Orthorhombic Ti3B3N from first principles

The starting structure is a calculated one, made by putting other elements into a structure from the Materials Project or the Crystallography Open Database and relaxing it with the learned potential PET-OMat.

The geometry is from r2SCAN (our DFT code, 500 eV cutoff) under symmetry constraints. Single-point runs followed with the hybrid HSE06 (our DFT code). Values from PBEsol (our DFT code) and the machine-learned potential PET-MAD-S 1.6 follow a separate relaxation.

Computing times, on virtual CPUs of a shared AMD EPYC server
Method | k-points | One run
r2SCAN (our DFT code) | 10×10×10 | 74 s on 2 CPUs
r2SCAN (VASP) | 10×10×10 | not given
PBEsol (our DFT code) | 10×10×10 | 84 s on 1 CPU
r2SCAN+D3(BJ)-ATM (our DFT code) | 10×10×10 | 91 s on 1 CPU
HSE06 (our DFT code) | 10×10×10 | 47 s on 16 CPUs
HISS (our DFT code) | 10×10×10 | 55 s on 16 CPUs
PET-MAD-S 1.6 | n/a | under 1 s on 1 CPU
One run is the wall time to compute the 14-atom cell from scratch, at fixed geometry with those k-points, plus any analysis of its bands, orbitals and charges, which differs between methods.

HSE06 tends to make a metal's bands too wide and its moments too large, so a GGA is often nearer to measurement. The density of states is a broadened average over interpolated bands, and can be 20% or more from the value at the Fermi level itself.

The crystal is orthorhombic (Cmcm). Its primitive cell in extended XYZ format, in Å:
14
Lattice="0 0 -3.0148 -3.1775 0 0 -1.5888 13.76 0" pbc="T T T"
B -3.178 11.565 -2.261
B -1.589 2.195 -0.754
B -3.178 13.32 -2.261
B -1.589 0.44 -0.754
B -1.589 3.117 -2.261
B -3.178 10.643 -0.754
N -1.589 7.914 -2.261
N -3.178 5.846 -0.754
Ti -3.178 1.314 -2.261
Ti -1.589 12.446 -0.754
Ti -1.589 5.89 -2.261
Ti -3.178 7.87 -0.754
Ti -1.589 9.897 -2.261
Ti -3.178 3.863 -0.754

Property | r2SCAN | HSE06 | PBEsol | PET-MAD-S 1.6
Formation energy (eV/atom) | −1.303 | n/a | −1.304 | −1.325
Volume per atom (Å³) | 9.42 | n/a | 9.25 | 9.42
Bulk modulus (GPa) | n/a | n/a | 252 | 201
Density of states within 0.4 eV of E_F (states/eV per atom) | 0.31 | 0.23 | 0.32 | n/a
Shear modulus (GPa) | n/a | n/a | 192 | 180
Debye temperature from elasticity (K) | n/a | n/a | 982 | 951

It has no band gap in r2SCAN, and the states at the Fermi level are mainly Ti d. It has none in HSE06 or HISS either.

At 0 K, PBEsol finds no imaginary vibration at the zone centre.